Relaxed structures: LuPO4

In LuPO4, every Lu atom was replaced by Sc, Y or In. Each began in the structure of LuPO4, and the atoms and the lattice relaxed within its symmetry.

LuPO4 (I41/amd), relaxed in r2SCAN+rVV10:
{"group": "I4_1/amd", "origin": 2, "cell": {"a": 6.768, "c": 5.947}, "sites": [["Lu", "4b", 0, 0.25, 0.375], ["O", "16h", 0, 0.0727, 0.7129], ["P", "4a", 0, 0.25, 0.875]]}

ScPO4 (I41/amd), relaxed in r2SCAN+rVV10:
{"group": "I4_1/amd", "origin": 2, "cell": {"a": 6.565, "c": 5.79}, "sites": [["O", "16h", 0, 0.0692, 0.7066], ["P", "4a", 0, 0.25, 0.875], ["Sc", "4b", 0, 0.25, 0.375]]}

YPO4 (I41/amd), relaxed in r2SCAN:
{"group": "I4_1/amd", "origin": 2, "cell": {"a": 6.904, "c": 6.025}, "sites": [["O", "16h", 0, 0.0754, 0.7157], ["P", "4a", 0, 0.25, 0.875], ["Y", "4b", 0, 0.25, 0.375]]}

YPO4 (I41/amd), relaxed in r2SCAN+rVV10:
{"group": "I4_1/amd", "origin": 2, "cell": {"a": 6.876, "c": 6.02}, "sites": [["O", "16h", 0, 0.0747, 0.7157], ["P", "4a", 0, 0.25, 0.875], ["Y", "4b", 0, 0.25, 0.375]]}

InPO4 (I41/amd), relaxed in r2SCAN:
{"group": "I4_1/amd", "origin": 2, "cell": {"a": 6.69, "c": 5.902}, "sites": [["In", "4b", 0, 0.25, 0.375], ["O", "16h", 0, 0.0721, 0.7086], ["P", "4a", 0, 0.25, 0.875]]}

InPO4 (I41/amd), relaxed in r2SCAN+rVV10:
{"group": "I4_1/amd", "origin": 2, "cell": {"a": 6.657, "c": 5.903}, "sites": [["In", "4b", 0, 0.25, 0.375], ["O", "16h", 0, 0.0713, 0.7088], ["P", "4a", 0, 0.25, 0.875]]}

InPO4 (I41/amd), held on the lattice of LuPO4, relaxed in r2SCAN:
{"group": "I4_1/amd", "origin": 2, "cell": {"a": 6.796, "c": 5.955}, "sites": [["In", "4b", 0, 0.25, 0.375], ["O", "16h", 0, 0.0745, 0.7083], ["P", "4a", 0, 0.25, 0.875]]}

InPO4 (I41/amd), held on the lattice of LuPO4, relaxed in PBEsol:
{"group": "I4_1/amd", "origin": 2, "cell": {"a": 6.793, "c": 5.94}, "sites": [["In", "4b", 0, 0.25, 0.375], ["O", "16h", 0, 0.074, 0.7066], ["P", "4a", 0, 0.25, 0.875]]}

InPO4 (I41/amd), held on the lattice of LuPO4, relaxed in r2SCAN+rVV10:
{"group": "I4_1/amd", "origin": 2, "cell": {"a": 6.769, "c": 5.947}, "sites": [["In", "4b", 0, 0.25, 0.375], ["O", "16h", 0, 0.0737, 0.7084], ["P", "4a", 0, 0.25, 0.875]]}
